Relaxed structures: YSc2N3

One point defect at a time was put into YSc2N3: Y vacancy; Sc interstitial; Li interstitial. The perfect cell has 24 atoms. Its lattice was held, and the atoms relaxed.

A neutral Y vacancy in YSc2N3 (C2/m), 24-atom cell, spin-polarized, relaxed in PBE (Quantum ESPRESSO):
23
Lattice="0 6.5805 0 1.9064 3.2902 -5.3872 -6.6385 -1.6451 -5.3752" pbc="T T T"
Y -4.066 4.935 -8.505
N -0.449 8.215 -7.167
N -0.406 4.951 -7.122
Sc -1.952 3.237 -6.732
Sc -1.918 6.621 -6.733
N -3.5 4.93 -6.203
N -3.439 1.645 -6.126
Sc -5.011 0.006 -5.755
Sc -5.016 3.285 -5.759
N -6.585 1.655 -5.379
Sc 0.304 4.913 -4.932
Sc 0.351 8.254 -4.909
N -1.209 3.286 -4.563
N -1.237 6.581 -4.571
Sc -2.821 1.654 -4.059
Sc -2.951 4.927 -4.033
N -4.241 0.063 -3.65
N -4.235 3.223 -3.649
N 0.862 5.026 -2.718
N 0.863 8.14 -2.731
Y -0.574 3.294 -2.255
Y -0.714 6.578 -2.254
N -0.043 6.578 -0.063

A neutral Sc interstitial in YSc2N3 (C2/m), 24-atom cell, relaxed in PBE (Quantum ESPRESSO):
25
Lattice="0 6.5805 0 1.9064 3.2902 -5.3872 -6.6385 -1.6451 -5.3752" pbc="T T T"
Y -4.532 1.624 -8.686
Y -4.14 4.93 -8.542
Sc -2.284 8.244 -7.882
N -0.436 4.939 -7.174
N -0.458 8.228 -7.096
Sc -1.866 3.553 -6.512
Sc -1.895 6.321 -6.537
N -3.558 1.64 -6.255
N -3.555 4.933 -6.259
Sc -5.129 3.289 -5.854
Sc -5.117 -0.005 -5.845
N 1.865 6.575 -5.41
Sc 0.271 4.986 -4.979
Sc 0.176 8.188 -4.991
N -1.294 3.266 -4.529
N -1.294 6.6 -4.543
Sc -2.671 4.934 -4.33
Sc -2.913 1.646 -4.104
N -4.397 0.007 -3.698
N -4.398 3.297 -3.674
N 0.826 1.615 -2.717
N 0.844 4.96 -2.718
Y -0.753 6.58 -2.267
Y -0.796 3.294 -2.24
N -0.073 -0.001 -0.075

A neutral Li interstitial in YSc2N3 (C2/m), 24-atom cell, relaxed in PBE (Quantum ESPRESSO):
25
Lattice="0 6.5805 0 1.9064 3.2902 -5.3872 -6.6385 -1.6451 -5.3752" pbc="T T T"
Y -3.984 1.644 -8.584
Y -4.08 4.935 -8.544
N -5.679 0.046 -8.032
N -5.676 3.244 -8.041
N -0.433 4.92 -7.139
N -0.427 8.238 -7.144
Li -5.433 1.656 -6.851
Sc -1.861 3.296 -6.7
Sc -1.904 6.578 -6.688
N -3.53 1.636 -6.22
N -3.46 4.944 -6.197
Sc -4.973 -0.146 -5.728
Sc -4.95 3.442 -5.717
N -6.581 4.933 -5.383
N 1.869 6.575 -5.402
Sc 0.309 4.949 -4.967
Sc 0.299 8.208 -4.972
N -1.27 3.288 -4.586
N -1.25 6.581 -4.559
Sc -2.872 1.628 -4.108
Sc -2.803 4.962 -4.064
N -4.309 -0.001 -3.635
N -4.308 3.292 -3.632
Y -0.849 3.278 -2.336
Y -0.639 6.58 -2.242
